Relaxed structures: CsH2I

Films of CsH2I were cut with (010) or (100) faces. Each has the bulk's composition, and bare surfaces. Indices refer to the conventional cell of the ordered crystal (Pmmn). The in-plane lattice was held at the bulk's, and all atoms relaxed.

CsH2I (Pmmn), relaxed in r2SCAN (VASP):
{"group": "Pmmn", "origin": 2, "cell": {"a": 5.499, "b": 5.688, "c": 8.088}, "sites": [["Cs", "2a", 0.25, 0.25, 0.7536], ["H", "4e", 0.25, 0.6844, 0.4658], ["I", "2a", 0.25, 0.25, 0.2285]]}

CsH2I (Pmmn), relaxed in PBEsol (GPAW):
{"group": "Pmmn", "origin": 2, "cell": {"a": 5.381, "b": 5.562, "c": 7.839}, "sites": [["Cs", "2a", 0.25, 0.25, 0.7524], ["H", "4e", 0.25, 0.6807, 0.4578], ["I", "2a", 0.25, 0.25, 0.2325]]}

CsH2I (Pmmn), relaxed in LDA (Quantum ESPRESSO):
{"group": "Pmmn", "origin": 2, "cell": {"a": 5.243, "b": 5.426, "c": 7.586}, "sites": [["Cs", "2a", 0.25, 0.25, 0.746], ["H", "4e", 0.25, 0.6772, 0.458], ["I", "2a", 0.25, 0.25, 0.2322]]}

CsH2I (Pmmn), relaxed in PBEsol+D3(BJ) (VASP):
{"group": "Pmmn", "origin": 2, "cell": {"a": 5.272, "b": 5.445, "c": 7.658}, "sites": [["Cs", "2a", 0.25, 0.25, 0.7487], ["H", "4e", 0.25, 0.6795, 0.4624], ["I", "2a", 0.25, 0.25, 0.2308]]}

CsH2I (Pmmn), relaxed in r2SCAN+rVV10 (VASP):
{"group": "Pmmn", "origin": 2, "cell": {"a": 5.427, "b": 5.602, "c": 7.936}, "sites": [["Cs", "2a", 0.25, 0.25, 0.7497], ["H", "4e", 0.25, 0.6833, 0.4686], ["I", "2a", 0.25, 0.25, 0.2277]]}

The (010) surface of CsH2I (Pmmn), 11.1 Å film, relaxed in r2SCAN (VASP):
16
Lattice="8.0897 0 0 0 5.4967 0 0 0 22.1116" pbc="T T F"
H 3.059 0 4.921
H 3.664 0 5.355
Cs 1.839 2.748 6.89
I 5.913 2.748 6.869
I 1.772 0 9.469
Cs 5.982 0 9.529
H 3.925 2.748 9.819
H 4.401 2.748 10.395
H 3.689 0 11.716
H 4.165 0 12.293
Cs 2.107 2.748 12.583
I 6.318 2.748 12.643
I 2.176 0 15.242
Cs 6.25 0 15.222
H 4.425 2.748 16.756
H 5.031 2.748 17.19

The (010) surface of CsH2I (Pmmn), 11.1 Å film, relaxed in PBEsol (GPAW):
16
Lattice="7.839 0 0 0 5.3817 0 0 0 22.1116" pbc="T T F"
H 3.01 0 5.086
H 3.624 0 5.545
I 5.706 2.691 6.938
Cs 1.78 2.691 6.953
I 1.738 0 9.488
Cs 5.782 0 9.553
H 3.829 2.691 9.845
H 4.309 2.691 10.45
H 3.53 0 11.661
H 4.01 0 12.267
Cs 2.057 2.691 12.558
I 6.101 2.691 12.624
I 2.133 0 15.174
Cs 6.059 0 15.159
H 4.215 2.691 16.566
H 4.829 2.691 17.026

The (100) surface of CsH2I (Pmmn), 10.8 Å film, relaxed in r2SCAN (VASP) (doubtful: two programs disagree under PBEsol):
16
Lattice="5.6881 0 0 0 8.0897 0 0 0 21.0742" pbc="T T F"
H 0.372 4.273 4.769
H 5.316 4.273 4.769
I 2.844 6.157 6.495
Cs 2.844 2.018 6.564
Cs 0 6.09 9.037
I 0 1.882 9.069
H 2.471 3.764 9.314
H 3.217 3.764 9.314
H 0.373 4.326 11.761
H 5.315 4.326 11.761
Cs 2.844 2 12.037
I 2.844 6.208 12.005
Cs 0 6.071 14.51
I 0 1.933 14.58
H 2.472 3.817 16.305
H 3.216 3.817 16.305

The (100) surface of CsH2I (Pmmn), 10.8 Å film, relaxed in PBEsol (GPAW) (doubtful: two programs disagree under PBEsol):
16
Lattice="5.5613 0 0 0 7.839 0 0 0 21.0742" pbc="T T F"
H 0.383 4.272 4.852
H 5.178 4.272 4.852
I 2.781 5.895 6.538
Cs 2.781 1.921 6.636
Cs 0 5.861 9.041
I 0 1.821 9.112
H 2.395 3.565 9.315
H 3.166 3.565 9.315
H 0.385 4.274 11.759
H 5.176 4.274 11.759
Cs 2.781 1.977 12.033
I 2.781 6.018 11.962
Cs 0 5.918 14.438
I 0 1.944 14.536
H 2.398 3.567 16.223
H 3.164 3.567 16.223

The (100) surface of CsH2I (Pmmn), 10.8 Å film, relaxed in PBEsol+D3(BJ) (VASP):
16
Lattice="5.4436 0 0 0 7.6615 0 0 0 21.0742" pbc="T T F"
H 0.382 4.057 5.27
H 5.061 4.057 5.27
I 2.722 5.82 6.588
Cs 2.722 1.933 6.654
Cs 0 5.728 9.112
I 0 1.788 9.156
H 2.338 3.537 9.311
H 3.106 3.537 9.311
H 0.384 4.125 11.763
H 5.06 4.125 11.763
I 2.722 5.873 11.918
Cs 2.722 1.933 11.963
Cs 0 5.728 14.42
I 0 1.841 14.487
H 2.34 3.605 15.804
H 3.104 3.605 15.804

The (100) surface of CsH2I (Pmmn), 10.8 Å film, relaxed in r2SCAN+rVV10 (VASP):
16
Lattice="5.602 0 0 0 7.9373 0 0 0 21.0742" pbc="T T F"
H 0.372 4.14 4.809
H 5.23 4.14 4.809
I 2.801 6.026 6.511
Cs 2.801 1.992 6.574
I 0 1.832 9.1
Cs 0 5.941 9.071
H 2.427 3.713 9.301
H 3.175 3.713 9.301
H 0.374 4.224 11.773
H 5.228 4.224 11.773
Cs 2.801 1.996 12.003
I 2.801 6.106 11.974
Cs 0 5.946 14.501
I 0 1.911 14.563
H 2.429 3.797 16.265
H 3.173 3.797 16.265
